Relaxed structures: HfSnSi2O8

In HfSnSi2O8, one Sn atom in 4 was replaced by V, Ge or Bi. All runs used one cell of 48 atoms, in which the atoms and the lattice relaxed.

V substituting for Sn in HfSnSi2O8 (I-4m2), 1 in 4, spin-polarized, relaxed in PBE (Quantum ESPRESSO):
{"group": "I-42m", "cell": {"a": 9.334, "c": 12.029}, "sites": [["Hf", "8i", 0.2486, 0.2486, 0.3763], ["O", "8i", 0.0895, 0.0895, 0.3487], ["O", "8i", 0.0928, 0.0928, 0.8368], ["O", "8i", 0.1551, 0.1551, 0.5354], ["O", "8i", 0.1592, 0.1592, 0.0321], ["O", "16j", 0.0924, 0.4068, 0.41], ["O", "16j", 0.1557, 0.3384, 0.2175], ["Si", "4c", 0, 0.5, 0], ["Si", "4e", 0, 0, 0.2537], ["Si", "8i", 0.2486, 0.2486, 0.6246], ["Sn", "2a", 0, 0, 0], ["Sn", "4d", 0, 0.5, 0.25], ["V", "2b", 0, 0, 0.5]]}

Ge substituting for Sn in HfSnSi2O8 (I-4m2), 1 in 4, relaxed in PBE (Quantum ESPRESSO):
{"group": "Fmm2", "cell": {"a": 13.118, "b": 13.15, "c": 12.169}, "sites": [["Ge", "4a", 0, 0, 0.346], ["Hf", "8c", 0, 0.245, 0.5027], ["Hf", "8d", 0.2495, 0, 0.7514], ["O", "8c", 0, 0.0925, 0.0281], ["O", "8c", 0, 0.0982, 0.5529], ["O", "8c", 0, 0.1456, 0.343], ["O", "8c", 0, 0.1673, 0.8415], ["O", "8d", 0.091, 0, 0.2106], ["O", "8d", 0.0919, 0, 0.7252], ["O", "8d", 0.1436, 0, 0.4062], ["O", "8d", 0.1684, 0, 0.9112], ["O", "16e", 0.0923, 0.2392, 0.1601], ["O", "16e", 0.157, 0.2488, 0.4658], ["O", "16e", 0.2416, 0.0912, 0.5927], ["O", "16e", 0.2497, 0.1569, 0.2864], ["Si", "4a", 0, 0, 0.1171], ["Si", "4a", 0, 0, 0.631], ["Si", "8b", 0.25, 0.25, 0.376], ["Si", "8c", 0, 0.2408, 0.2514], ["Si", "8d", 0.2368, 0, 0.4995], ["Sn", "4a", 0, 0, 0.8752], ["Sn", "8b", 0.25, 0.25, 0.1256]]}

Bi substituting for Sn in HfSnSi2O8 (I-4m2), 1 in 4, spin-polarized, relaxed in PBE (Quantum ESPRESSO):
{"group": "I-42m", "cell": {"a": 9.436, "c": 12.158}, "sites": [["Bi", "2b", 0, 0, 0.5], ["Hf", "8i", 0.2484, 0.2484, 0.8749], ["O", "8i", 0.0931, 0.0931, 0.8397], ["O", "8i", 0.0949, 0.0949, 0.3346], ["O", "8i", 0.1545, 0.1545, 0.0343], ["O", "8i", 0.1675, 0.1675, 0.5319], ["O", "16j", 0.0916, 0.407, 0.9099], ["O", "16j", 0.1577, 0.3403, 0.2172], ["Si", "4c", 0, 0.5, 0], ["Si", "4e", 0, 0, 0.2483], ["Si", "8i", 0.2448, 0.2448, 0.1264], ["Sn", "2a", 0, 0, 0], ["Sn", "4d", 0, 0.5, 0.25]]}
